Relaxed structures: MgHfIr2

In MgHfIr2, a fraction x of the Mg atoms was replaced by In. Every composition used one cell of 12 atoms with 3 of these sites, and the atoms and the lattice relaxed.

MgHfIr2 (Immm), relaxed in r2SCAN (our DFT code):
{"group": "Immm", "cell": {"a": 4.488, "b": 4.489, "c": 6.344}, "sites": [["Hf", "2c", 0, 0, 0.5], ["Ir", "4j", 0, 0.5, 0.25], ["Mg", "2a", 0, 0, 0]]}

MgHfIr2 (started in Immm), relaxed in PBEsol (our DFT code):
{"group": "I4/mmm", "cell": {"a": 4.471, "c": 6.318}, "sites": [["Hf", "2b", 0, 0, 0.5], ["Ir", "4d", 0, 0.5, 0.25], ["Mg", "2a", 0, 0, 0]]}

MgHfIr2 (started in Immm), relaxed in optPBE-vdW (VASP):
{"group": "I4/mmm", "cell": {"a": 4.527, "c": 6.396}, "sites": [["Hf", "2b", 0, 0, 0.5], ["Ir", "4d", 0, 0.5, 0.25], ["Mg", "2a", 0, 0, 0]]}

Mg2InHf3Ir6 (Immm), relaxed in PBEsol (our DFT code):
{"group": "Immm", "cell": {"a": 4.388, "b": 6.696, "c": 13.162}, "sites": [["Hf", "2d", 0, 0.5, 0], ["Hf", "4j", 0, 0.5, 0.3339], ["In", "2a", 0, 0, 0], ["Ir", "4h", 0, 0.2427, 0.5], ["Ir", "8l", 0, 0.2536, 0.1684], ["Mg", "4i", 0, 0, 0.3322]]}

Mg2InHf3Ir6 (Immm), relaxed in optPBE-vdW (VASP):
{"group": "Immm", "cell": {"a": 4.448, "b": 6.779, "c": 13.341}, "sites": [["Hf", "2d", 0, 0.5, 0], ["Hf", "4j", 0, 0.5, 0.3339], ["In", "2a", 0, 0, 0], ["Ir", "4h", 0, 0.2416, 0.5], ["Ir", "8l", 0, 0.2541, 0.1687], ["Mg", "4i", 0, 0, 0.3321]]}

MgIn2Hf3Ir6 (Immm), relaxed in PBEsol (our DFT code):
{"group": "Immm", "cell": {"a": 4.326, "b": 7.0, "c": 12.974}, "sites": [["Hf", "2a", 0, 0, 0], ["Hf", "4i", 0, 0, 0.333], ["In", "4j", 0, 0.5, 0.3344], ["Ir", "4h", 0, 0.2431, 0.5], ["Ir", "8l", 0, 0.2536, 0.1648], ["Mg", "2d", 0, 0.5, 0]]}

InHfIr2 (I4/mmm), relaxed in optPBE-vdW (VASP):
{"group": "I4/mmm", "cell": {"a": 4.355, "c": 7.317}, "sites": [["Hf", "2b", 0, 0, 0.5], ["In", "2a", 0, 0, 0], ["Ir", "4d", 0, 0.5, 0.25]]}
